Hexagonal GaCN2 from first principles

GaCN2 was derived from InCN2 (P63/mmc) by replacing In by Ga.

Method
We optimised the atoms and lattice with plane-wave PBEsol in VASP, keeping the symmetry. For comparison we relaxed it with the machine-learned potential PET-OMAD-S.

Computing times, on virtual CPUs of a shared server
Method | k-points | One run
PBEsol (VASP) | 13×13×4 | 3.2 min on 1 CPU
PET-OMAD-S | n/a | under 1 s on 1 CPU
One run is the wall time to compute the 8-atom cell from scratch, at fixed geometry with those k-points, plus any analysis of its bands, orbitals and charges, which differs between methods.

A machine-learned potential finds that this structure, once disturbed, distorts and gains at least 91 meV per atom. The density of states is a broadened average over interpolated bands, and can be 20% or more from the value at the Fermi level itself. In a related crystal, the density of states at E_F still moved on a denser k-mesh. The formation energy's elemental references include diamond-cubic C.

Properties
Property | Method and value
Formation energy (eV/atom) | PBEsol gives 0.074, PET-OMAD-S gives 0.133
Volume per atom (Å³) | PBEsol gives 10.75, PET-OMAD-S gives 10.87
Bulk modulus (GPa) | PET-OMAD-S gives 73
Density of states at E_F (states/eV per atom) | PBEsol gives 0.15

It has no band gap in PBEsol, and the states at the Fermi level are mainly Ga s and C p.

Stability
At 0 K, PET-OMAD-S finds it unstable, with imaginary vibration in a supercell of 32 atoms (down to 310i cm⁻¹). In PBEsol it is unstable against its elements.

Structure
The crystal is hexagonal (P63/mmc). Its primitive cell in POSCAR format:
GaCN2
1.0
3.2182 0 0
-1.6091 2.787 0
0 0 9.5921
C N Ga
2 4 2
Direct
0.6667 0.3333 0.25
0.3333 0.6667 0.75
0.6667 0.3333 0.1196
0.3333 0.6667 0.8804
0.3333 0.6667 0.6196
0.6667 0.3333 0.3804
0 0 0
0 0 0.5